Relaxed structures: LaIr

In LaIr, every La atom was replaced by Y, Ce, Gd or Lu. Each began in the structure of LaIr, and the atoms and the lattice relaxed within its symmetry.

LaIr (P63/mmc), relaxed in PBEsol (our DFT code):
{"group": "P6_3/mmc", "cell": {"a": 4.435, "c": 5.698}, "sites": [["Ir", "2a", 0, 0, 0], ["La", "2c", "1/3", "2/3", 0.25]]}

LaIr (P63/mmc), relaxed in PBEsol+U (VASP):
{"group": "P6_3/mmc", "cell": {"a": 4.434, "c": 5.704}, "sites": [["Ir", "2a", 0, 0, 0], ["La", "2c", "1/3", "2/3", 0.25]]}

LaIr (P63/mmc), relaxed in HISS (our DFT code):
{"group": "P6_3/mmc", "cell": {"a": 4.46, "c": 5.804}, "sites": [["Ir", "2a", 0, 0, 0], ["La", "2c", "1/3", "2/3", 0.25]]}

LaIr (P63/mmc), relaxed in optB88-vdW (CP2K):
{"group": "P6_3/mmc", "cell": {"a": 4.547, "c": 5.803}, "sites": [["Ir", "2a", 0, 0, 0], ["La", "2c", "1/3", "2/3", 0.25]]}

YIr (P63/mmc), relaxed in PBEsol (our DFT code):
{"group": "P6_3/mmc", "cell": {"a": 4.43, "c": 5.243}, "sites": [["Ir", "2a", 0, 0, 0], ["Y", "2c", "1/3", "2/3", 0.25]]}

YIr (P63/mmc), relaxed in PBEsol+U (VASP):
{"group": "P6_3/mmc", "cell": {"a": 4.427, "c": 5.247}, "sites": [["Ir", "2a", 0, 0, 0], ["Y", "2c", "1/3", "2/3", 0.25]]}

YIr (P63/mmc), relaxed in HSE06 (our DFT code) (doubtful: it relaxed to a cell whose proportions differ from the given one's by over 8%):
{"group": "P6_3/mmc", "cell": {"a": 4.32, "c": 5.551}, "sites": [["Ir", "2a", 0, 0, 0], ["Y", "2c", "1/3", "2/3", 0.25]]}

YIr (P63/mmc), relaxed in HISS (our DFT code) (doubtful: it relaxed to a cell whose proportions differ from the given one's by over 8%):
{"group": "P6_3/mmc", "cell": {"a": 4.266, "c": 5.658}, "sites": [["Ir", "2a", 0, 0, 0], ["Y", "2c", "1/3", "2/3", 0.25]]}

CeIr (P63/mmc), relaxed in PBEsol+U (VASP):
{"group": "P6_3/mmc", "cell": {"a": 4.284, "c": 5.639}, "sites": [["Ce", "2c", "1/3", "2/3", 0.25], ["Ir", "2a", 0, 0, 0]]}

CeIr (P63/mmc), relaxed in r2SCAN (VASP):
{"group": "P6_3/mmc", "cell": {"a": 4.316, "c": 5.714}, "sites": [["Ce", "2c", "1/3", "2/3", 0.25], ["Ir", "2a", 0, 0, 0]]}

CeIr (P63/mmc), relaxed in HSE06 (our DFT code):
{"group": "P6_3/mmc", "cell": {"a": 4.27, "c": 5.697}, "sites": [["Ce", "2c", "1/3", "2/3", 0.25], ["Ir", "2a", 0, 0, 0]]}

CeIr (P63/mmc), relaxed in HISS (our DFT code):
{"group": "P6_3/mmc", "cell": {"a": 4.26, "c": 5.701}, "sites": [["Ce", "2c", "1/3", "2/3", 0.25], ["Ir", "2a", 0, 0, 0]]}

GdIr (P63/mmc), spin-polarized, relaxed in PBEsol+U (VASP):
{"group": "P6_3/mmc", "cell": {"a": 4.449, "c": 5.321}, "sites": [["Gd", "2c", "1/3", "2/3", 0.25], ["Ir", "2a", 0, 0, 0]]}

GdIr (P63/mmc), spin-polarized, relaxed in r2SCAN (VASP):
{"group": "P6_3/mmc", "cell": {"a": 4.458, "c": 5.392}, "sites": [["Gd", "2c", "1/3", "2/3", 0.25], ["Ir", "2a", 0, 0, 0]]}

GdIr (P63/mmc), spin-polarized, relaxed in HSE06 (our DFT code):
{"group": "P6_3/mmc", "cell": {"a": 4.341, "c": 5.625}, "sites": [["Gd", "2c", "1/3", "2/3", 0.25], ["Ir", "2a", 0, 0, 0]]}

GdIr (P63/mmc), spin-polarized, relaxed in HISS (our DFT code):
{"group": "P6_3/mmc", "cell": {"a": 4.321, "c": 5.658}, "sites": [["Gd", "2c", "1/3", "2/3", 0.25], ["Ir", "2a", 0, 0, 0]]}

LuIr (P63/mmc), relaxed in PBEsol+U (VASP):
{"group": "P6_3/mmc", "cell": {"a": 4.324, "c": 5.241}, "sites": [["Ir", "2a", 0, 0, 0], ["Lu", "2c", "1/3", "2/3", 0.25]]}

LuIr (P63/mmc), relaxed in HSE06 (our DFT code):
{"group": "P6_3/mmc", "cell": {"a": 4.246, "c": 5.511}, "sites": [["Ir", "2a", 0, 0, 0], ["Lu", "2c", "1/3", "2/3", 0.25]]}

LuIr (P63/mmc), relaxed in HISS (our DFT code) (doubtful: it relaxed to a cell whose proportions differ from the given one's by over 8%):
{"group": "P6_3/mmc", "cell": {"a": 4.182, "c": 5.626}, "sites": [["Ir", "2a", 0, 0, 0], ["Lu", "2c", "1/3", "2/3", 0.25]]}

LuIr (P63/mmc), relaxed in optB88-vdW (CP2K):
{"group": "P6_3/mmc", "cell": {"a": 4.319, "c": 5.374}, "sites": [["Ir", "2a", 0, 0, 0], ["Lu", "2c", "1/3", "2/3", 0.25]]}

YIr (P63/mmc), held on the lattice of LaIr, relaxed in PBEsol (our DFT code):
{"group": "P6_3/mmc", "cell": {"a": 4.435, "c": 5.698}, "sites": [["Ir", "2a", 0, 0, 0], ["Y", "2c", "1/3", "2/3", 0.25]]}

YIr (P63/mmc), held on the lattice of LaIr, relaxed in PBEsol+U (VASP):
{"group": "P6_3/mmc", "cell": {"a": 4.434, "c": 5.704}, "sites": [["Ir", "2a", 0, 0, 0], ["Y", "2c", "1/3", "2/3", 0.25]]}

YIr (P63/mmc), held on the lattice of LaIr, relaxed in r2SCAN (VASP):
{"group": "P6_3/mmc", "cell": {"a": 4.476, "c": 5.787}, "sites": [["Ir", "2a", 0, 0, 0], ["Y", "2c", "1/3", "2/3", 0.25]]}

YIr (P63/mmc), held on the lattice of LaIr, relaxed in HSE06 (our DFT code):
{"group": "P6_3/mmc", "cell": {"a": 4.464, "c": 5.781}, "sites": [["Ir", "2a", 0, 0, 0], ["Y", "2c", "1/3", "2/3", 0.25]]}

YIr (P63/mmc), held on the lattice of LaIr, relaxed in HISS (our DFT code):
{"group": "P6_3/mmc", "cell": {"a": 4.46, "c": 5.803}, "sites": [["Ir", "2a", 0, 0, 0], ["Y", "2c", "1/3", "2/3", 0.25]]}
